Sc7Ti (P-6m2)

This crystal was built from Ti (P63/mmc) by replacing 87.5% of the Ti by Sc in an ordered pattern.

The geometry is from r2SCAN (VASP, 450 eV cutoff) under symmetry constraints. Values from PBEsol (VASP) follow a separate relaxation.

Computing times, on virtual CPUs of a shared Intel Xeon server
Method | k-points | One run
r2SCAN (VASP) | 8×8×8 | not given
PBEsol (VASP) | 8×8×8 | not given
r2SCAN-L (VASP) | 8×8×8 | not given
PBEsol+DMFT (w2dynamics) | 6×6×6 | 5.5 min on 8 CPUs
One run is the wall time to compute the 8-atom cell from scratch, at fixed geometry with those k-points, plus any analysis of its bands, orbitals and charges, which differs between methods. DMFT's k-points and times are for primitive cells, which can have fewer atoms, and one run covers its bands and all the iterations of its loop.

The thermal expansion is from quasi-harmonic theory to first order, for the perfect crystal. Against 74 measured crystals, r2SCAN's mean coefficient was typically 10% off, and one time in ten 30% or more. PBEsol's was no worse, at 9% and 21%. The phonons were computed in supercells, with k-meshes of their own and a smearing of 0.3 eV. The learned potential's expansion is only a rough guide: typically 10% off PBEsol's, and at times a third or more. A metal's electrons add a small part, which the learned potential leaves out. The heat capacity is that of harmonic phonons and any free electrons at the static lattice, with the work of expansion. Against 65 measured crystals, the heat capacity in r2SCAN or PBEsol was typically 1.5% off, and one time in ten 5% or more.

Formation energy (eV/atom): r2SCAN gives 0.047, PBEsol gives 0.043
Volume per atom (Å³): r2SCAN gives 23.79, PBEsol gives 22.57
Mean linear thermal expansion coefficient at 300 K (10⁻⁶/K): r2SCAN gives 7.91, PBEsol gives 8.64
Heat capacity at constant pressure at 300 K (J/(K·mol of atoms)): r2SCAN gives 25.0, PBEsol gives 25.0

It has no band gap in r2SCAN, and the states at the Fermi level are mainly Sc d. Dynamical mean-field theory (PBEsol+DMFT in w2dynamics; U = 3.7 eV and J = 0.57 eV on Ti d) describes the paramagnet at 600 K. Such results depend on U and J. The paramagnet is a Fermi liquid. It has a mass enhancement of 1.1 and no large unscreened d moment.

At 0 K, r2SCAN finds no imaginary vibration at the zone centre. In r2SCAN it is unstable against its elements.

data_Sc7Ti
_symmetry_space_group_name_H-M 'P-6m2'
_symmetry_Int_Tables_number 187
_cell_length_a 6.573
_cell_length_b 6.573
_cell_length_c 5.087
_cell_angle_alpha 90
_cell_angle_beta 90
_cell_angle_gamma 120
loop_
_atom_site_label
_atom_site_fract_x
_atom_site_fract_y
_atom_site_fract_z
Sc1 0.3333 0.1666 0
Ti1 0.3333 0.6667 0
Sc2 0 0 0.5
Sc3 0.0099 0.505 0.5